Mo2TiSe6 (P-3m1)

This crystal was derived from Hf2TiSe6 (P-3m1; itself made from HfSe2 by substitution) by replacing Hf by Mo.

Method
The geometry is from rev-vdW-DF2 (VASP, 450 eV cutoff) under symmetry constraints.

Computing times, on virtual CPUs of a shared server
Method | k-points | One run
rev-vdW-DF2 (VASP) | 10×10×2 | not given
r2SCAN (GPAW) | 10×10×2 | 2.5 min on 6 CPUs
HSEsol (VASP) | 5×5×1 | not given
One run is the wall time to compute the 9-atom cell from scratch, at fixed geometry with those k-points, plus any analysis of its bands, orbitals and charges, which differs between methods.

A machine-learned potential finds that this structure, once disturbed, distorts and gains at least 90 meV per atom. The density of states is a broadened average over interpolated bands, and can be 20% or more from the value at the Fermi level itself.

Structure
data_Mo2TiSe6
_symmetry_space_group_name_H-M 'P-3m1'
_symmetry_Int_Tables_number 164
_cell_length_a 3.368
_cell_length_b 3.368
_cell_length_c 18.818
_cell_angle_alpha 90
_cell_angle_beta 90
_cell_angle_gamma 120
loop_
_atom_site_label
_atom_site_fract_x
_atom_site_fract_y
_atom_site_fract_z
Ti1 0 0 0.5
Se1 0.3333 0.6667 0.0795
Se2 0.3333 0.6667 0.4142
Se3 0.6667 0.3333 0.2575
Mo1 0 0 0.1685

Properties
Method | Formation energy (eV/atom) | Volume per atom (Å³) | Density of states at E_F (states/eV per atom)
rev-vdW-DF2 | −0.671 | 20.55 | 0.43

It has no band gap in rev-vdW-DF2, and the states at the Fermi level are mainly Mo d and Se p.